Relaxed structures: CaMgSn

In CaMgSn, a fraction x of the Sn atoms was replaced by Ge. Every composition used one cell of 12 atoms with 4 of these sites, and the atoms and the lattice relaxed.

CaMgSn (P4/nmm), relaxed in r2SCAN+SOC (our DFT code):
{"group": "P4/nmm", "origin": 2, "cell": {"a": 4.622, "c": 7.71}, "sites": [["Ca", "2c", 0.25, 0.25, 0.6602], ["Mg", "2a", 0.25, 0.75, 0], ["Sn", "2c", 0.25, 0.25, 0.2389]]}

CaMgSn (P4/nmm), relaxed in HSE06 (our DFT code):
{"group": "P4/nmm", "origin": 2, "cell": {"a": 4.63, "c": 7.734}, "sites": [["Ca", "2c", 0.25, 0.25, 0.66], ["Mg", "2a", 0.25, 0.75, 0], ["Sn", "2c", 0.25, 0.25, 0.2384]]}

CaMgSn (P4/nmm), relaxed in LDA (CP2K):
{"group": "P4/nmm", "origin": 2, "cell": {"a": 4.531, "c": 7.638}, "sites": [["Ca", "2c", 0.25, 0.25, 0.6597], ["Mg", "2a", 0.25, 0.75, 0], ["Sn", "2c", 0.25, 0.25, 0.2433]]}

Ca4Mg4Sn3Ge (I4mm), relaxed in PBEsol (our DFT code):
{"group": "I4mm", "cell": {"a": 6.401, "c": 15.196}, "sites": [["Ca", "2a", 0, 0, 0.4194], ["Ca", "2a", 0, 0, 0.9251], ["Ca", "4b", 0, 0.5, 0.0808], ["Ge", "2a", 0, 0, 0.1334], ["Mg", "8c", 0.2453, 0.2453, 0.2478], ["Sn", "2a", 0, 0, 0.6279], ["Sn", "4b", 0, 0.5, 0.3708]]}

Ca4Mg4Sn3Ge (I4mm), relaxed in r2SCAN+SOC (our DFT code):
{"group": "I4mm", "cell": {"a": 6.464, "c": 15.233}, "sites": [["Ca", "2a", 0, 0, 0.4196], ["Ca", "2a", 0, 0, 0.9252], ["Ca", "4b", 0, 0.5, 0.0807], ["Ge", "2a", 0, 0, 0.1348], ["Mg", "8c", 0.2449, 0.2449, 0.2477], ["Sn", "2a", 0, 0, 0.6295], ["Sn", "4b", 0, 0.5, 0.3692]]}

Ca4Mg4Sn3Ge (I4mm), relaxed in HSE06 (our DFT code):
{"group": "I4mm", "cell": {"a": 6.476, "c": 15.286}, "sites": [["Ca", "2a", 0, 0, 0.4198], ["Ca", "2a", 0, 0, 0.9248], ["Ca", "4b", 0, 0.5, 0.0806], ["Ge", "2a", 0, 0, 0.1349], ["Mg", "8c", 0.245, 0.245, 0.2479], ["Sn", "2a", 0, 0, 0.6298], ["Sn", "4b", 0, 0.5, 0.369]]}

Ca4Mg4Sn3Ge (I4mm), relaxed in LDA (CP2K):
{"group": "I4mm", "cell": {"a": 6.344, "c": 15.112}, "sites": [["Ca", "2a", 0, 0, 0.4193], ["Ca", "2a", 0, 0, 0.926], ["Ca", "4b", 0, 0.5, 0.0804], ["Ge", "2a", 0, 0, 0.1324], ["Mg", "8c", 0.2464, 0.2464, 0.2479], ["Sn", "2a", 0, 0, 0.627], ["Sn", "4b", 0, 0.5, 0.3714]]}

Ca2Mg2SnGe (Imma), relaxed in PBEsol (our DFT code):
{"group": "Imma", "cell": {"a": 6.317, "b": 6.346, "c": 15.006}, "sites": [["Ca", "4e", 0, 0.25, 0.0813], ["Ca", "4e", 0, 0.25, 0.5758], ["Ge", "4e", 0, 0.25, 0.3664], ["Mg", "8g", 0.25, 0.0085, 0.25], ["Sn", "4e", 0, 0.25, 0.872]]}

Ca2Mg2SnGe (Imma), relaxed in r2SCAN+SOC (our DFT code):
{"group": "Imma", "cell": {"a": 6.375, "b": 6.407, "c": 15.033}, "sites": [["Ca", "4e", 0, 0.25, 0.0758], ["Ca", "4e", 0, 0.25, 0.5811], ["Ge", "4e", 0, 0.25, 0.8649], ["Mg", "8g", 0.25, 0.0092, 0.75], ["Sn", "4e", 0, 0.25, 0.3704]]}

Ca2Mg2SnGe (Imma), relaxed in HSE06 (our DFT code):
{"group": "Imma", "cell": {"a": 6.386, "b": 6.417, "c": 15.098}, "sites": [["Ca", "4e", 0, 0.25, 0.081], ["Ca", "4e", 0, 0.25, 0.5761], ["Ge", "4e", 0, 0.25, 0.3648], ["Mg", "8g", 0.25, 0.0092, 0.25], ["Sn", "4e", 0, 0.25, 0.8701]]}

Ca2Mg2SnGe (Imma), relaxed in LDA (CP2K):
{"group": "Imma", "cell": {"a": 6.267, "b": 6.292, "c": 14.938}, "sites": [["Ca", "4e", 0, 0.25, 0.0812], ["Ca", "4e", 0, 0.25, 0.5749], ["Ge", "4e", 0, 0.25, 0.3674], ["Mg", "8g", 0.25, 0.0067, 0.25], ["Sn", "4e", 0, 0.25, 0.8728]]}

Ca4Mg4SnGe3 (I4mm), relaxed in PBEsol (our DFT code):
{"group": "I4mm", "cell": {"a": 6.252, "c": 14.818}, "sites": [["Ca", "2a", 0, 0, 0.0818], ["Ca", "2a", 0, 0, 0.5768], ["Ca", "4b", 0, 0.5, 0.424], ["Ge", "2a", 0, 0, 0.3663], ["Ge", "4b", 0, 0.5, 0.1318], ["Mg", "8c", 0.2461, 0.2461, 0.2479], ["Sn", "2a", 0, 0, 0.8719]]}

Ca4Mg4SnGe3 (I4mm), relaxed in r2SCAN+SOC (our DFT code):
{"group": "I4mm", "cell": {"a": 6.307, "c": 14.835}, "sites": [["Ca", "2a", 0, 0, 0.0817], ["Ca", "2a", 0, 0, 0.5769], ["Ca", "4b", 0, 0.5, 0.424], ["Ge", "2a", 0, 0, 0.3648], ["Ge", "4b", 0, 0.5, 0.1333], ["Mg", "8c", 0.2458, 0.2458, 0.2479], ["Sn", "2a", 0, 0, 0.8703]]}

Ca4Mg4SnGe3 (I4mm), relaxed in HSE06 (our DFT code):
{"group": "I4mm", "cell": {"a": 6.319, "c": 14.91}, "sites": [["Ca", "2a", 0, 0, 0.0816], ["Ca", "2a", 0, 0, 0.5771], ["Ca", "4b", 0, 0.5, 0.4239], ["Ge", "2a", 0, 0, 0.3647], ["Ge", "4b", 0, 0.5, 0.1334], ["Mg", "8c", 0.2458, 0.2458, 0.248], ["Sn", "2a", 0, 0, 0.8701]]}

Ca4Mg4SnGe3 (I4mm), relaxed in LDA (CP2K):
{"group": "I4mm", "cell": {"a": 6.208, "c": 14.766}, "sites": [["Ca", "2a", 0, 0, 0.0816], ["Ca", "2a", 0, 0, 0.576], ["Ca", "4b", 0, 0.5, 0.4244], ["Ge", "2a", 0, 0, 0.3674], ["Ge", "4b", 0, 0.5, 0.1309], ["Mg", "8c", 0.2467, 0.2467, 0.2479], ["Sn", "2a", 0, 0, 0.8725]]}

CaMgGe (P4/nmm), relaxed in r2SCAN+SOC (our DFT code):
{"group": "P4/nmm", "origin": 2, "cell": {"a": 4.4, "c": 7.311}, "sites": [["Ca", "2c", 0.25, 0.25, 0.654], ["Ge", "2c", 0.25, 0.25, 0.2332], ["Mg", "2a", 0.25, 0.75, 0]]}

CaMgGe (P4/nmm), relaxed in LDA (CP2K):
{"group": "P4/nmm", "origin": 2, "cell": {"a": 4.338, "c": 7.289}, "sites": [["Ca", "2c", 0.25, 0.25, 0.6531], ["Ge", "2c", 0.25, 0.25, 0.238], ["Mg", "2a", 0.25, 0.75, 0]]}
